Relaxed structures: Ag2ZnSnS4

In Ag2ZnSnS4, every Sn atom was replaced by Si, Ge or Pb. Each began in the structure of Ag2ZnSnS4, and the atoms and the lattice relaxed within its symmetry.

Ag2ZnSiS4 (I-42m), relaxed in PBE (VASP):
{"group": "I-42m", "cell": {"a": 5.324, "c": 12.007}, "sites": [["Ag", "4d", 0, 0.5, 0.25], ["S", "8i", 0.2314, 0.2314, 0.3936], ["Si", "2b", 0, 0, 0.5], ["Zn", "2a", 0, 0, 0]]}

Ag2ZnGeS4 (I-42m), relaxed in PBE (VASP):
{"group": "I-42m", "cell": {"a": 5.404, "c": 12.082}, "sites": [["Ag", "4d", 0, 0.5, 0.25], ["Ge", "2b", 0, 0, 0.5], ["S", "8i", 0.2404, 0.2404, 0.3897], ["Zn", "2a", 0, 0, 0]]}

Ag2ZnGeS4 (I-42m), held on the lattice of Ag2ZnSnS4, relaxed in r2SCAN (VASP):
{"group": "I-42m", "cell": {"a": 5.482, "c": 12.184}, "sites": [["Ag", "4d", 0, 0.5, 0.25], ["Ge", "2b", 0, 0, 0.5], ["S", "8i", 0.2383, 0.2383, 0.3918], ["Zn", "2a", 0, 0, 0]]}

Ag2ZnGeS4 (I-42m), held on the lattice of Ag2ZnSnS4, relaxed in PBE (VASP):
{"group": "I-42m", "cell": {"a": 5.563, "c": 12.169}, "sites": [["Ag", "4d", 0, 0.5, 0.25], ["Ge", "2b", 0, 0, 0.5], ["S", "8i", 0.2384, 0.2384, 0.3904], ["Zn", "2a", 0, 0, 0]]}
